Sc3Pd2PtSn3 (P-6)

This crystal was derived from ScPtSn (P-62m) by replacing 66.7% of the Pt by Pd in an ordered pattern.

Method
VASP relaxed the cell in r2SCAN, with PBE PAW potentials (Sc_sv, Pd, Sn_d, Pt), a 450 eV cutoff, Gaussian smearing of 0.1 eV. A copy was also relaxed with PBEsol (VASP) and the machine-learned potential PET-OMAD-S.

Computing times, on virtual CPUs of a shared Intel Xeon server
Method | k-points | One run
r2SCAN (VASP) | 5×5×9 | 5 min on 1 CPU
PBEsol (VASP) | 5×5×9 | 2.4 min on 1 CPU
TM (VASP) | 5×5×9 | 38 min on 1 CPU
PET-OMAD-S | n/a | under 1 s on 1 CPU
One run is the wall time to compute the 9-atom cell from scratch, at fixed geometry with those k-points, plus any analysis of its bands, orbitals and charges, which differs between methods.

Optical values are for the mean permittivity over polarisations, from direct transitions, broadened by 0.1 eV or more, and lack excitons, local fields and phonons. They have a k-mesh of their own (8×8×12), which can leave them a few per cent off. Free electrons have Gaussian fillings of 0.2 eV here, and an assumed damping of 0.1 eV. In tests on known metals, the reflectance of orange or red light was typically 5 points off, but up to 30 in coloured ones such as copper and gold. In tests on known crystals, the index and extinction at 193 nm were typically 0.1 off, and at times 0.6. The density of states is a broadened average over interpolated bands, and can be 20% or more from the value at the Fermi level itself.

Structure
data_Sc3Pd2PtSn3
_symmetry_space_group_name_H-M 'P-6'
_symmetry_Int_Tables_number 174
_cell_length_a 7.467
_cell_length_b 7.467
_cell_length_c 3.636
_cell_angle_alpha 90
_cell_angle_beta 90
_cell_angle_gamma 120
loop_
_atom_site_label
_atom_site_fract_x
_atom_site_fract_y
_atom_site_fract_z
Sc1 0.6084 0.0062 0
Sn1 0.0055 0.2746 0.5
Pd1 0 0 0
Pt1 0.6667 0.3333 0.5
Pd2 0.3333 0.6667 0.5

Properties
Property | r2SCAN | PBEsol | PET-OMAD-S
Formation energy (eV/atom) | −0.956 | −0.956 | −0.966
Volume per atom (Å³) | 19.51 | 18.98 | 18.94
Reflectance at 589 nm (%) | 53.7 | 54.6 | n/a
Refractive index at 589 nm | 4.00 | 3.76 | n/a
Extinction coefficient at 193 nm | 2.21 | 2.29 | n/a
Bulk modulus (GPa) | n/a | n/a | 115
Density of states within 0.4 eV of E_F (states/eV per atom) | 0.36 | 0.40 | n/a

It has no band gap in r2SCAN.

Stability
At 0 K, PET-OMAD-S finds it unstable, with imaginary vibration in a supercell of 18 atoms (down to 49i cm⁻¹).